Tetragonal Cs3KV2F12 from first principles

The starting structure is that of RbK3Mn2F12 (P-4m2), with Mn replaced by V, Rb replaced by K, and K replaced by Cs.

VASP relaxed the atoms and the lattice in PBE+U, with PBE PAW potentials (F, K_sv, V_pv, Cs_sv), a 520 eV cutoff, Gaussian smearing of 0.05 eV, U = 3.25 eV on V d and 4×4×3 k-points along the computed cell's own vectors. r2SCAN was run once at that geometry, with no U, from the same starting spins. The spins are collinear and spin–orbit coupling is left out, so no moment has an orbital part. An atom's moment is the part within a sphere round it, so the atoms' moments needn't add up to the cell's. In a test, such moments on V to Ni lay typically 0.2 to 0.4 μB from measured ordered moments. In a test, a search of spin orders like the one below ended with antiparallel spins for three in four known antiferromagnets, and with parallel ones for seven in eight ferromagnets.

Computing times, on virtual CPUs of a shared server
Method | k-points | Work | Runs | Total CPU time
PBE+U (VASP) | 4×4×3 | 1 cell of 18 atoms, relaxed | 5 | 87 min
r2SCAN (VASP) | 4×4×3 | 1 cell of 18 atoms, fixed geometry | 1 | 60 min
A total includes any relaxation, mostly from another method's geometry, and further runs for band edges, spin states, other properties or references, whose cells and meshes can differ.

The PBE+U formation energy is against the pure elements, each relaxed by the same method but with no U on V. It includes the fitted corrections of Wang et al. (2021) that the Materials Project uses: −0.462 eV for each F and −1.700 eV for each V. In a test on known compounds, such values lay typically 0.05 eV per atom from measured enthalpies, and over 0.18 in one case of ten. It doesn't show whether the crystal is stable against other compounds.

The crystal is tetragonal, P-4m2 (No. 115), with a = 6.520 Å, c = 8.722 Å. These and the sites are of the conventional cell, and the computed one has 18 atoms.

Element | Site | Position | Spin moment in PBE+U (μB) | Spin moment in r2SCAN (μB)
F | 2g | 0, 1/2, 0.4724 | −0.02 | −0.03
F | 2g | 0, 1/2, 0.0484 | −0.02 | −0.02
F | 8l | 0.2090, 0.2960, 0.2608 | 0.01 | 0.01
K | 1c | 1/2, 1/2, 1/2 | 0.00 | 0.00
V | 2g | 0, 1/2, 0.2613 | 0.98 | 0.96
Cs | 1a | 0, 0, 0 | 0.00 | 0.00
Cs | 1b | 1/2, 1/2, 0 | 0.00 | 0.00
Cs | 1d | 0, 0, 1/2 | 0.00 | 0.00

Property | Method and value
Net spin moment of the 18-atom cell | PBE+U gives 2.00 μB, r2SCAN gives 2.00 μB
Formation energy | PBE+U gives −3.184 eV/atom
Volume | PBE+U gives 20.59 Å³ per atom

In PBE+U the state given has parallel spins, and a gap at the computed k-points. Its spins started with sizes of 3 μB on V. The crystal was first relaxed from a start with parallel spins, and one other pattern of signs was then tried at that geometry. The first state is the one given. The other had antiparallel spins that cancel, and lay within 1 meV per atom of V of it, above or below. So small a difference leaves the true order open. The relaxation kept the symmetry of the atoms and their starting spins. Any distortions of under 0.02 Å were then averaged out.